Computed properties of AuAg9In2 (P4/mmm)

The starting structure is that of Ag3In (Pm-3m), with 1/3 of the In replaced by Au in one ordered arrangement.

How was it computed?
PBEsol: plane-wave DFT (VASP), gave the structure
SevenNet-l3i5: machine-learned potential, relaxed for itself

Computing times, on virtual CPUs of a shared server
Method | k-points | One run
PBEsol (VASP) | 7×7×3 | 3 min on 1 CPU
r2SCAN+rVV10 (VASP) | 7×7×3 | 6.2 min on 2 CPUs
SevenNet-l3i5 | n/a | under 1 s on 1 CPU
One run is the wall time to compute the 12-atom cell from scratch, at fixed geometry with those k-points, plus any analysis of its bands, orbitals and charges, which differs between methods.

The density of states is a broadened average over interpolated bands, and can be 20% or more from the value at the Fermi level itself. PBEsol: This metal's shear constants change too much with the k-mesh or smearing to give.

What does the calculation predict?
Method | Formation energy (eV/atom) | Bulk modulus (GPa) | Density of states within 0.4 eV of E_F (states/eV per atom)
PBEsol | −0.060 | 113 | 0.26
SevenNet-l3i5 | −0.036 | 85 | n/a

With 10×10×4 k-points in place of 7×7×3, PBEsol gives a density of states within 0.4 eV of E_F of 0.29 states/eV per atom.

What is known of its stability?
At 0 K, PBEsol finds no imaginary vibration at the zone centre.

Where are the atoms?
data_AuAg9In2
_symmetry_space_group_name_H-M 'P4/mmm'
_symmetry_Int_Tables_number 123
_cell_length_a 4.105
_cell_length_b 4.105
_cell_length_c 12.371
_cell_angle_alpha 90
_cell_angle_beta 90
_cell_angle_gamma 90
loop_
_atom_site_label
_atom_site_fract_x
_atom_site_fract_y
_atom_site_fract_z
Ag1 0 0.5 0.1628
Ag2 0.5 0.5 0
Ag3 0 0.5 0.5
Ag4 0.5 0.5 0.3327
In1 0 0 0.3298
Au1 0 0 0